Relaxed structures: GaS

In GaS, one S atom in 16 was replaced by Al, Ni or Zn. All runs used one cell of 32 atoms, in which the atoms and the lattice relaxed.

GaS (P63/mmc), relaxed in r2SCAN+rVV10:
{"group": "P6_3/mmc", "cell": {"a": 3.581, "c": 15.508}, "sites": [["Ga", "4e", 0, 0, 0.1714], ["S", "4f", "1/3", "2/3", 0.1024]]}

Al substituting for S in GaS (P63/mmc), 1 in 16, relaxed in r2SCAN+rVV10:
{"group": "P3m1", "cell": {"a": 7.227, "c": 14.955}, "sites": [["Al", "1a", 0, 0, 0.0676], ["Ga", "1b", "1/3", "2/3", 0.1652], ["Ga", "1b", "1/3", "2/3", 0.3274], ["Ga", "1b", "1/3", "2/3", 0.678], ["Ga", "1b", "1/3", "2/3", 0.8442], ["Ga", "3d", 0.3287, 0.1644, 0.1608], ["Ga", "3d", 0.333, 0.1665, 0.6736], ["Ga", "3d", 0.3332, 0.1666, 0.3246], ["Ga", "3d", 0.3348, 0.1674, 0.836], ["S", "1a", 0, 0, 0.3965], ["S", "1c", "2/3", "1/3", 0.6042], ["S", "1c", "2/3", "1/3", 0.9067], ["S", "3d", 0.0006, 0.5003, 0.0953], ["S", "3d", 0.1616, 0.3233, 0.9109], ["S", "3d", 0.1679, 0.3358, 0.6053], ["S", "3d", 0.5003, 0.0007, 0.3969]]}

Al substituting for S in GaS (P63/mmc), 1 in 16, relaxed in rVV10:
{"group": "P3m1", "cell": {"a": 7.368, "c": 15.021}, "sites": [["Al", "1a", 0, 0, 0.0602], ["Ga", "1b", "1/3", "2/3", 0.1663], ["Ga", "1b", "1/3", "2/3", 0.3307], ["Ga", "1b", "1/3", "2/3", 0.6746], ["Ga", "1b", "1/3", "2/3", 0.8439], ["Ga", "3d", 0.3246, 0.1623, 0.1616], ["Ga", "3d", 0.3324, 0.1662, 0.6705], ["Ga", "3d", 0.3325, 0.1663, 0.3283], ["Ga", "3d", 0.3347, 0.1673, 0.8352], ["S", "1a", 0, 0, 0.4015], ["S", "1c", "2/3", "1/3", 0.6009], ["S", "1c", "2/3", "1/3", 0.9069], ["S", "3d", 0.0006, 0.5003, 0.0954], ["S", "3d", 0.1608, 0.3216, 0.9119], ["S", "3d", 0.1673, 0.3347, 0.601], ["S", "3d", 0.5001, 0.0002, 0.4011]]}

Ni substituting for S in GaS (P63/mmc), 1 in 16, relaxed in r2SCAN+rVV10:
{"group": "P3m1", "cell": {"a": 7.144, "c": 14.835}, "sites": [["Ga", "1b", "1/3", "2/3", 0.1618], ["Ga", "1b", "1/3", "2/3", 0.3238], ["Ga", "1b", "1/3", "2/3", 0.6842], ["Ga", "1b", "1/3", "2/3", 0.8526], ["Ga", "3d", 0.2963, 0.1482, 0.1555], ["Ga", "3d", 0.3235, 0.1618, 0.321], ["Ga", "3d", 0.3333, 0.1667, 0.6757], ["Ga", "3d", 0.3345, 0.1673, 0.839], ["Ni", "1a", 0, 0, 0.0532], ["S", "1a", 0, 0, 0.402], ["S", "1c", "2/3", "1/3", 0.6041], ["S", "1c", "2/3", "1/3", 0.9107], ["S", "3d", 0.1594, 0.3188, 0.9176], ["S", "3d", 0.1694, 0.3388, 0.6069], ["S", "3d", 0.501, 0.0019, 0.0944], ["S", "3d", 0.5018, 0.0037, 0.3923]]}

Ni substituting for S in GaS (P63/mmc), 1 in 16, relaxed in rVV10:
{"group": "P3m1", "cell": {"a": 7.299, "c": 14.884}, "sites": [["Ga", "1b", "1/3", "2/3", 0.1623], ["Ga", "1b", "1/3", "2/3", 0.3268], ["Ga", "1b", "1/3", "2/3", 0.68], ["Ga", "1b", "1/3", "2/3", 0.8508], ["Ga", "3d", 0.2998, 0.1499, 0.1567], ["Ga", "3d", 0.3251, 0.1625, 0.3247], ["Ga", "3d", 0.3334, 0.1667, 0.6724], ["Ga", "3d", 0.3346, 0.1673, 0.8381], ["Ni", "1a", 0, 0, 0.0559], ["S", "1a", 0, 0, 0.4055], ["S", "1c", "2/3", "1/3", 0.6002], ["S", "1c", "2/3", "1/3", 0.9106], ["S", "3d", 0.1595, 0.3191, 0.9172], ["S", "3d", 0.1691, 0.3381, 0.6027], ["S", "3d", 0.5007, 0.0015, 0.0941], ["S", "3d", 0.5015, 0.0029, 0.3968]]}

Zn substituting for S in GaS (P63/mmc), 1 in 16, relaxed in r2SCAN+rVV10:
{"group": "P3m1", "cell": {"a": 7.197, "c": 15.117}, "sites": [["Ga", "1b", "1/3", "2/3", 0.1659], ["Ga", "1b", "1/3", "2/3", 0.327], ["Ga", "1b", "1/3", "2/3", 0.677], ["Ga", "1b", "1/3", "2/3", 0.8401], ["Ga", "3d", 0.3331, 0.1666, 0.6738], ["Ga", "3d", 0.3342, 0.1671, 0.8345], ["Ga", "3d", 0.3365, 0.1683, 0.3257], ["Ga", "3d", 0.3371, 0.1686, 0.1639], ["S", "1a", 0, 0, 0.3946], ["S", "1c", "2/3", "1/3", 0.6043], ["S", "1c", "2/3", "1/3", 0.9046], ["S", "3d", 0.001, 0.5005, 0.0948], ["S", "3d", 0.001, 0.5005, 0.3978], ["S", "3d", 0.1635, 0.327, 0.9076], ["S", "3d", 0.1677, 0.3354, 0.6051], ["Zn", "1a", 0, 0, 0.077]]}

Zn substituting for S in GaS (P63/mmc), 1 in 16, relaxed in rVV10:
{"group": "P3m1", "cell": {"a": 7.349, "c": 15.121}, "sites": [["Ga", "1b", "1/3", "2/3", 0.1664], ["Ga", "1b", "1/3", "2/3", 0.3303], ["Ga", "1b", "1/3", "2/3", 0.6743], ["Ga", "1b", "1/3", "2/3", 0.8409], ["Ga", "3d", 0.3329, 0.1665, 0.6711], ["Ga", "3d", 0.334, 0.167, 0.1635], ["Ga", "3d", 0.3342, 0.1671, 0.8347], ["Ga", "3d", 0.3355, 0.1678, 0.329], ["S", "1a", 0, 0, 0.3995], ["S", "1c", "2/3", "1/3", 0.601], ["S", "1c", "2/3", "1/3", 0.9059], ["S", "3d", 0.0011, 0.5006, 0.0942], ["S", "3d", 0.0014, 0.5007, 0.4017], ["S", "3d", 0.1627, 0.3254, 0.9092], ["S", "3d", 0.1673, 0.3345, 0.6015], ["Zn", "1a", 0, 0, 0.0669]]}
